Relaxed structures: BaSr2ZrAl2O9

Biaxial strain was applied to BaSr2ZrAl2O9 in the (0001) plane. Positive strain is tensile. Indices refer to the conventional cell of the ordered crystal (P-3m1). The atoms and the rest of the lattice relaxed, so that the only stress is the imposed one.

BaSr2ZrAl2O9 (P-3m1), relaxed in r2SCAN+SOC:
{"group": "P-3m1", "cell": {"a": 5.574, "c": 6.855}, "sites": [["Al", "2d", "1/3", "2/3", 0.838], ["Ba", "1a", 0, 0, 0], ["O", "3e", 0, 0.5, 0], ["O", "6i", 0.1757, 0.3514, 0.6741], ["Sr", "2d", "1/3", "2/3", 0.3255], ["Zr", "1b", 0, 0, 0.5]]}

BaSr2ZrAl2O9 (P-3m1), relaxed in HSE12+SOC:
{"group": "P-3m1", "cell": {"a": 5.551, "c": 6.84}, "sites": [["Al", "2d", "1/3", "2/3", 0.834], ["Ba", "1a", 0, 0, 0], ["O", "3e", 0, 0.5, 0], ["O", "6i", 0.1752, 0.3503, 0.674], ["Sr", "2d", "1/3", "2/3", 0.3309], ["Zr", "1b", 0, 0, 0.5]]}

BaSr2ZrAl2O9 (P-3m1), -1% biaxial strain in the (0001) plane, relaxed in r2SCAN:
{"group": "P-3m1", "cell": {"a": 5.519, "c": 6.905}, "sites": [["Al", "2d", "1/3", "2/3", 0.8385], ["Ba", "1a", 0, 0, 0], ["O", "3e", 0, 0.5, 0], ["O", "6i", 0.1756, 0.3512, 0.6748], ["Sr", "2d", "1/3", "2/3", 0.324], ["Zr", "1b", 0, 0, 0.5]]}

BaSr2ZrAl2O9 (P-3m1), -1% biaxial strain in the (0001) plane, relaxed in PBEsol:
{"group": "P-3m1", "cell": {"a": 5.496, "c": 6.888}, "sites": [["Al", "2d", "1/3", "2/3", 0.8394], ["Ba", "1a", 0, 0, 0], ["O", "3e", 0, 0.5, 0], ["O", "6i", 0.1753, 0.3506, 0.6748], ["Sr", "2d", "1/3", "2/3", 0.3235], ["Zr", "1b", 0, 0, 0.5]]}

BaSr2ZrAl2O9 (P-3m1), -1% biaxial strain in the (0001) plane, relaxed in r2SCAN+SOC:
{"group": "P-3m1", "cell": {"a": 5.519, "c": 6.906}, "sites": [["Al", "2d", "1/3", "2/3", 0.8384], ["Ba", "1a", 0, 0, 0], ["O", "3e", 0, 0.5, 0], ["O", "6i", 0.1756, 0.3511, 0.6748], ["Sr", "2d", "1/3", "2/3", 0.3239], ["Zr", "1b", 0, 0, 0.5]]}

BaSr2ZrAl2O9 (P-3m1), -1% biaxial strain in the (0001) plane, relaxed in HSE06:
{"group": "P-3m1", "cell": {"a": 5.507, "c": 6.898}, "sites": [["Al", "2d", "1/3", "2/3", 0.8372], ["Ba", "1a", 0, 0, 0], ["O", "3e", 0, 0.5, 0], ["O", "6i", 0.1752, 0.3504, 0.6745], ["Sr", "2d", "1/3", "2/3", 0.326], ["Zr", "1b", 0, 0, 0.5]]}

BaSr2ZrAl2O9 (P-3m1), -1% biaxial strain in the (0001) plane, relaxed in HSE12+SOC:
{"group": "P-3m1", "cell": {"a": 5.495, "c": 6.889}, "sites": [["Al", "2d", "1/3", "2/3", 0.8344], ["Ba", "1a", 0, 0, 0], ["O", "3e", 0, 0.5, 0], ["O", "6i", 0.1751, 0.3501, 0.6746], ["Sr", "2d", "1/3", "2/3", 0.3294], ["Zr", "1b", 0, 0, 0.5]]}

BaSr2ZrAl2O9 (P-3m1), -0.5% biaxial strain in the (0001) plane, relaxed in r2SCAN:
{"group": "P-3m1", "cell": {"a": 5.547, "c": 6.879}, "sites": [["Al", "2d", "1/3", "2/3", 0.8383], ["Ba", "1a", 0, 0, 0], ["O", "3e", 0, 0.5, 0], ["O", "6i", 0.1756, 0.3513, 0.6744], ["Sr", "2d", "1/3", "2/3", 0.3249], ["Zr", "1b", 0, 0, 0.5]]}

BaSr2ZrAl2O9 (P-3m1), -0.5% biaxial strain in the (0001) plane, relaxed in PBEsol:
{"group": "P-3m1", "cell": {"a": 5.523, "c": 6.86}, "sites": [["Al", "2d", "1/3", "2/3", 0.8393], ["Ba", "1a", 0, 0, 0], ["O", "3e", 0, 0.5, 0], ["O", "6i", 0.1754, 0.3507, 0.6744], ["Sr", "2d", "1/3", "2/3", 0.3246], ["Zr", "1b", 0, 0, 0.5]]}

BaSr2ZrAl2O9 (P-3m1), -0.5% biaxial strain in the (0001) plane, relaxed in r2SCAN+SOC:
{"group": "P-3m1", "cell": {"a": 5.547, "c": 6.88}, "sites": [["Al", "2d", "1/3", "2/3", 0.8382], ["Ba", "1a", 0, 0, 0], ["O", "3e", 0, 0.5, 0], ["O", "6i", 0.1756, 0.3512, 0.6744], ["Sr", "2d", "1/3", "2/3", 0.3248], ["Zr", "1b", 0, 0, 0.5]]}

BaSr2ZrAl2O9 (P-3m1), -0.5% biaxial strain in the (0001) plane, relaxed in HSE06:
{"group": "P-3m1", "cell": {"a": 5.535, "c": 6.873}, "sites": [["Al", "2d", "1/3", "2/3", 0.8371], ["Ba", "1a", 0, 0, 0], ["O", "3e", 0, 0.5, 0], ["O", "6i", 0.1752, 0.3505, 0.6742], ["Sr", "2d", "1/3", "2/3", 0.3266], ["Zr", "1b", 0, 0, 0.5]]}

BaSr2ZrAl2O9 (P-3m1), -0.5% biaxial strain in the (0001) plane, relaxed in HSE12+SOC:
{"group": "P-3m1", "cell": {"a": 5.523, "c": 6.864}, "sites": [["Al", "2d", "1/3", "2/3", 0.8342], ["Ba", "1a", 0, 0, 0], ["O", "3e", 0, 0.5, 0], ["O", "6i", 0.1751, 0.3502, 0.6743], ["Sr", "2d", "1/3", "2/3", 0.3302], ["Zr", "1b", 0, 0, 0.5]]}

BaSr2ZrAl2O9 (P-3m1), +0.5% biaxial strain in the (0001) plane, relaxed in r2SCAN:
{"group": "P-3m1", "cell": {"a": 5.603, "c": 6.83}, "sites": [["Al", "2d", "1/3", "2/3", 0.8379], ["Ba", "1a", 0, 0, 0], ["O", "3e", 0, 0.5, 0], ["O", "6i", 0.1757, 0.3515, 0.6738], ["Sr", "2d", "1/3", "2/3", 0.3263], ["Zr", "1b", 0, 0, 0.5]]}

BaSr2ZrAl2O9 (P-3m1), +0.5% biaxial strain in the (0001) plane, relaxed in PBEsol:
{"group": "P-3m1", "cell": {"a": 5.579, "c": 6.807}, "sites": [["Al", "2d", "1/3", "2/3", 0.8389], ["Ba", "1a", 0, 0, 0], ["O", "3e", 0, 0.5, 0], ["O", "6i", 0.1755, 0.3509, 0.6738], ["Sr", "2d", "1/3", "2/3", 0.3263], ["Zr", "1b", 0, 0, 0.5]]}

BaSr2ZrAl2O9 (P-3m1), +0.5% biaxial strain in the (0001) plane, relaxed in r2SCAN+SOC:
{"group": "P-3m1", "cell": {"a": 5.602, "c": 6.83}, "sites": [["Al", "2d", "1/3", "2/3", 0.8378], ["Ba", "1a", 0, 0, 0], ["O", "3e", 0, 0.5, 0], ["O", "6i", 0.1757, 0.3514, 0.6738], ["Sr", "2d", "1/3", "2/3", 0.3262], ["Zr", "1b", 0, 0, 0.5]]}

BaSr2ZrAl2O9 (P-3m1), +0.5% biaxial strain in the (0001) plane, relaxed in HSE06:
{"group": "P-3m1", "cell": {"a": 5.59, "c": 6.824}, "sites": [["Al", "2d", "1/3", "2/3", 0.8369], ["Ba", "1a", 0, 0, 0], ["O", "3e", 0, 0.5, 0], ["O", "6i", 0.1753, 0.3507, 0.6735], ["Sr", "2d", "1/3", "2/3", 0.3277], ["Zr", "1b", 0, 0, 0.5]]}

BaSr2ZrAl2O9 (P-3m1), +0.5% biaxial strain in the (0001) plane, relaxed in HSE12+SOC:
{"group": "P-3m1", "cell": {"a": 5.578, "c": 6.817}, "sites": [["Al", "2d", "1/3", "2/3", 0.8339], ["Ba", "1a", 0, 0, 0], ["O", "3e", 0, 0.5, 0], ["O", "6i", 0.1752, 0.3504, 0.6737], ["Sr", "2d", "1/3", "2/3", 0.3315], ["Zr", "1b", 0, 0, 0.5]]}

BaSr2ZrAl2O9 (P-3m1), +1% biaxial strain in the (0001) plane, relaxed in r2SCAN:
{"group": "P-3m1", "cell": {"a": 5.631, "c": 6.807}, "sites": [["Al", "2d", "1/3", "2/3", 0.8377], ["Ba", "1a", 0, 0, 0], ["O", "3e", 0, 0.5, 0], ["O", "6i", 0.1758, 0.3516, 0.6734], ["Sr", "2d", "1/3", "2/3", 0.3269], ["Zr", "1b", 0, 0, 0.5]]}

BaSr2ZrAl2O9 (P-3m1), +1% biaxial strain in the (0001) plane, relaxed in PBEsol:
{"group": "P-3m1", "cell": {"a": 5.607, "c": 6.783}, "sites": [["Al", "2d", "1/3", "2/3", 0.8388], ["Ba", "1a", 0, 0, 0], ["O", "3e", 0, 0.5, 0], ["O", "6i", 0.1755, 0.351, 0.6735], ["Sr", "2d", "1/3", "2/3", 0.3269], ["Zr", "1b", 0, 0, 0.5]]}

BaSr2ZrAl2O9 (P-3m1), +1% biaxial strain in the (0001) plane, relaxed in r2SCAN+SOC:
{"group": "P-3m1", "cell": {"a": 5.63, "c": 6.807}, "sites": [["Al", "2d", "1/3", "2/3", 0.8376], ["Ba", "1a", 0, 0, 0], ["O", "3e", 0, 0.5, 0], ["O", "6i", 0.1758, 0.3515, 0.6735], ["Sr", "2d", "1/3", "2/3", 0.3268], ["Zr", "1b", 0, 0, 0.5]]}

BaSr2ZrAl2O9 (P-3m1), +1% biaxial strain in the (0001) plane, relaxed in HSE06:
{"group": "P-3m1", "cell": {"a": 5.618, "c": 6.801}, "sites": [["Al", "2d", "1/3", "2/3", 0.8368], ["Ba", "1a", 0, 0, 0], ["O", "3e", 0, 0.5, 0], ["O", "6i", 0.1754, 0.3507, 0.6733], ["Sr", "2d", "1/3", "2/3", 0.328], ["Zr", "1b", 0, 0, 0.5]]}

BaSr2ZrAl2O9 (P-3m1), +1% biaxial strain in the (0001) plane, relaxed in HSE12+SOC:
{"group": "P-3m1", "cell": {"a": 5.606, "c": 6.795}, "sites": [["Al", "2d", "1/3", "2/3", 0.8337], ["Ba", "1a", 0, 0, 0], ["O", "3e", 0, 0.5, 0], ["O", "6i", 0.1752, 0.3505, 0.6734], ["Sr", "2d", "1/3", "2/3", 0.3319], ["Zr", "1b", 0, 0, 0.5]]}

BaSr2ZrAl2O9 (P-3m1), +1% biaxial strain in the (0001) plane, other dimensions held, relaxed in r2SCAN:
{"group": "P-3m1", "cell": {"a": 5.631, "c": 6.854}, "sites": [["Al", "2d", "1/3", "2/3", 0.8372], ["Ba", "1a", 0, 0, 0], ["O", "3e", 0, 0.5, 0], ["O", "6i", 0.1756, 0.3511, 0.6736], ["Sr", "2d", "1/3", "2/3", 0.3259], ["Zr", "1b", 0, 0, 0.5]]}

BaSr2ZrAl2O9 (P-3m1), +1% biaxial strain in the (0001) plane, other dimensions held, relaxed in PBEsol:
{"group": "P-3m1", "cell": {"a": 5.607, "c": 6.833}, "sites": [["Al", "2d", "1/3", "2/3", 0.8382], ["Ba", "1a", 0, 0, 0], ["O", "3e", 0, 0.5, 0], ["O", "6i", 0.1753, 0.3505, 0.6736], ["Sr", "2d", "1/3", "2/3", 0.3258], ["Zr", "1b", 0, 0, 0.5]]}

BaSr2ZrAl2O9 (P-3m1), +1% biaxial strain in the (0001) plane, other dimensions held, relaxed in r2SCAN+SOC:
{"group": "P-3m1", "cell": {"a": 5.63, "c": 6.855}, "sites": [["Al", "2d", "1/3", "2/3", 0.8371], ["Ba", "1a", 0, 0, 0], ["O", "3e", 0, 0.5, 0], ["O", "6i", 0.1755, 0.3511, 0.6737], ["Sr", "2d", "1/3", "2/3", 0.3257], ["Zr", "1b", 0, 0, 0.5]]}

BaSr2ZrAl2O9 (P-3m1), +1% biaxial strain in the (0001) plane, other dimensions held, relaxed in HSE06:
{"group": "P-3m1", "cell": {"a": 5.618, "c": 6.849}, "sites": [["Al", "2d", "1/3", "2/3", 0.8362], ["Ba", "1a", 0, 0, 0], ["O", "3e", 0, 0.5, 0], ["O", "6i", 0.1751, 0.3503, 0.6734], ["Sr", "2d", "1/3", "2/3", 0.3272], ["Zr", "1b", 0, 0, 0.5]]}

BaSr2ZrAl2O9 (P-3m1), +1% biaxial strain in the (0001) plane, other dimensions held, relaxed in HSE12+SOC:
{"group": "P-3m1", "cell": {"a": 5.606, "c": 6.84}, "sites": [["Al", "2d", "1/3", "2/3", 0.8328], ["Ba", "1a", 0, 0, 0], ["O", "3e", 0, 0.5, 0], ["O", "6i", 0.175, 0.3501, 0.6735], ["Sr", "2d", "1/3", "2/3", 0.3315], ["Zr", "1b", 0, 0, 0.5]]}
